Relaxed structures: HfZr3STe7

In HfZr3STe7, every Hf atom was replaced by Mo or Sn. Each began in the structure of HfZr3STe7, and the atoms and the lattice relaxed within its symmetry.

HfZr3STe7 (P3m1), relaxed in r2SCAN+rVV10 (our DFT code):
{"group": "P3m1", "cell": {"a": 3.94, "c": 26.668}, "sites": [["Hf", "1b", "1/3", "2/3", 0.9966], ["S", "1a", 0, 0, 0.6918], ["Te", "1a", 0, 0, 0.1844], ["Te", "1a", 0, 0, 0.4391], ["Te", "1a", 0, 0, 0.9306], ["Te", "1c", "2/3", "1/3", 0.0626], ["Te", "1c", "2/3", "1/3", 0.3188], ["Te", "1c", "2/3", "1/3", 0.5735], ["Te", "1c", "2/3", "1/3", 0.8073], ["Zr", "1b", "1/3", "2/3", 0.2516], ["Zr", "1b", "1/3", "2/3", 0.5062], ["Zr", "1b", "1/3", "2/3", 0.7377]]}

HfZr3STe7 (P3m1), relaxed in LDA (VASP):
{"group": "P3m1", "cell": {"a": 3.813, "c": 25.563}, "sites": [["Hf", "1b", "1/3", "2/3", 0.9967], ["S", "1a", 0, 0, 0.6893], ["Te", "1a", 0, 0, 0.1796], ["Te", "1a", 0, 0, 0.4339], ["Te", "1a", 0, 0, 0.9269], ["Te", "1c", "2/3", "1/3", 0.0667], ["Te", "1c", "2/3", "1/3", 0.3222], ["Te", "1c", "2/3", "1/3", 0.5767], ["Te", "1c", "2/3", "1/3", 0.8126], ["Zr", "1b", "1/3", "2/3", 0.2509], ["Zr", "1b", "1/3", "2/3", 0.5055], ["Zr", "1b", "1/3", "2/3", 0.7391]]}

HfZr3STe7 (P3m1), relaxed in SCAN+rVV10 (VASP):
{"group": "P3m1", "cell": {"a": 3.929, "c": 26.741}, "sites": [["Hf", "1b", "1/3", "2/3", 0.9966], ["S", "1a", 0, 0, 0.6912], ["Te", "1a", 0, 0, 0.1843], ["Te", "1a", 0, 0, 0.4394], ["Te", "1a", 0, 0, 0.931], ["Te", "1c", "2/3", "1/3", 0.0622], ["Te", "1c", "2/3", "1/3", 0.319], ["Te", "1c", "2/3", "1/3", 0.574], ["Te", "1c", "2/3", "1/3", 0.8068], ["Zr", "1b", "1/3", "2/3", 0.2517], ["Zr", "1b", "1/3", "2/3", 0.5067], ["Zr", "1b", "1/3", "2/3", 0.7371]]}

HfZr3STe7 (P3m1), relaxed in rev-vdW-DF2 (CP2K):
{"group": "P3m1", "cell": {"a": 3.934, "c": 26.789}, "sites": [["Hf", "1b", "1/3", "2/3", 0.9958], ["S", "1a", 0, 0, 0.6897], ["Te", "1a", 0, 0, 0.1838], ["Te", "1a", 0, 0, 0.4396], ["Te", "1a", 0, 0, 0.9291], ["Te", "1c", "2/3", "1/3", 0.0626], ["Te", "1c", "2/3", "1/3", 0.3202], ["Te", "1c", "2/3", "1/3", 0.5759], ["Te", "1c", "2/3", "1/3", 0.8069], ["Zr", "1b", "1/3", "2/3", 0.252], ["Zr", "1b", "1/3", "2/3", 0.5078], ["Zr", "1b", "1/3", "2/3", 0.7366]]}

MoZr3STe7 (P3m1), unstable to distortion according to a learned potential, relaxed in rVV10 (our DFT code):
{"group": "P3m1", "cell": {"a": 3.874, "c": 26.674}, "sites": [["Mo", "1b", "1/3", "2/3", 0.9965], ["S", "1a", 0, 0, 0.6927], ["Te", "1a", 0, 0, 0.1772], ["Te", "1a", 0, 0, 0.4366], ["Te", "1a", 0, 0, 0.9324], ["Te", "1c", "2/3", "1/3", 0.0606], ["Te", "1c", "2/3", "1/3", 0.3176], ["Te", "1c", "2/3", "1/3", 0.5771], ["Te", "1c", "2/3", "1/3", 0.8137], ["Zr", "1b", "1/3", "2/3", 0.2475], ["Zr", "1b", "1/3", "2/3", 0.5068], ["Zr", "1b", "1/3", "2/3", 0.7413]]}

SnZr3STe7 (P3m1), relaxed in rVV10 (our DFT code):
{"group": "P3m1", "cell": {"a": 4.016, "c": 26.702}, "sites": [["S", "1a", 0, 0, 0.6896], ["Sn", "1b", "1/3", "2/3", 0.9967], ["Te", "1a", 0, 0, 0.186], ["Te", "1a", 0, 0, 0.4391], ["Te", "1a", 0, 0, 0.9266], ["Te", "1c", "2/3", "1/3", 0.0667], ["Te", "1c", "2/3", "1/3", 0.3211], ["Te", "1c", "2/3", "1/3", 0.5742], ["Te", "1c", "2/3", "1/3", 0.8051], ["Zr", "1b", "1/3", "2/3", 0.2535], ["Zr", "1b", "1/3", "2/3", 0.5066], ["Zr", "1b", "1/3", "2/3", 0.7348]]}

SnZr3STe7 (P3m1), relaxed in LDA (VASP):
{"group": "P3m1", "cell": {"a": 3.874, "c": 25.593}, "sites": [["S", "1a", 0, 0, 0.6881], ["Sn", "1b", "1/3", "2/3", 0.9978], ["Te", "1a", 0, 0, 0.183], ["Te", "1a", 0, 0, 0.4347], ["Te", "1a", 0, 0, 0.9256], ["Te", "1c", "2/3", "1/3", 0.0699], ["Te", "1c", "2/3", "1/3", 0.3233], ["Te", "1c", "2/3", "1/3", 0.5748], ["Te", "1c", "2/3", "1/3", 0.8088], ["Zr", "1b", "1/3", "2/3", 0.253], ["Zr", "1b", "1/3", "2/3", 0.5049], ["Zr", "1b", "1/3", "2/3", 0.7361]]}

SnZr3STe7 (P3m1), relaxed in SCAN+rVV10 (VASP):
{"group": "P3m1", "cell": {"a": 3.971, "c": 26.852}, "sites": [["S", "1a", 0, 0, 0.6902], ["Sn", "1b", "1/3", "2/3", 0.998], ["Te", "1a", 0, 0, 0.187], ["Te", "1a", 0, 0, 0.4393], ["Te", "1a", 0, 0, 0.9306], ["Te", "1c", "2/3", "1/3", 0.0652], ["Te", "1c", "2/3", "1/3", 0.3197], ["Te", "1c", "2/3", "1/3", 0.572], ["Te", "1c", "2/3", "1/3", 0.804], ["Zr", "1b", "1/3", "2/3", 0.2534], ["Zr", "1b", "1/3", "2/3", 0.5056], ["Zr", "1b", "1/3", "2/3", 0.735]]}

SnZr3STe7 (P3m1), relaxed in rev-vdW-DF2 (CP2K):
{"group": "P3m1", "cell": {"a": 3.99, "c": 26.795}, "sites": [["S", "1a", 0, 0, 0.6885], ["Sn", "1b", "1/3", "2/3", 0.9966], ["Te", "1a", 0, 0, 0.1867], ["Te", "1a", 0, 0, 0.4403], ["Te", "1a", 0, 0, 0.9271], ["Te", "1c", "2/3", "1/3", 0.0659], ["Te", "1c", "2/3", "1/3", 0.3211], ["Te", "1c", "2/3", "1/3", 0.5746], ["Te", "1c", "2/3", "1/3", 0.8037], ["Zr", "1b", "1/3", "2/3", 0.2539], ["Zr", "1b", "1/3", "2/3", 0.5074], ["Zr", "1b", "1/3", "2/3", 0.7341]]}
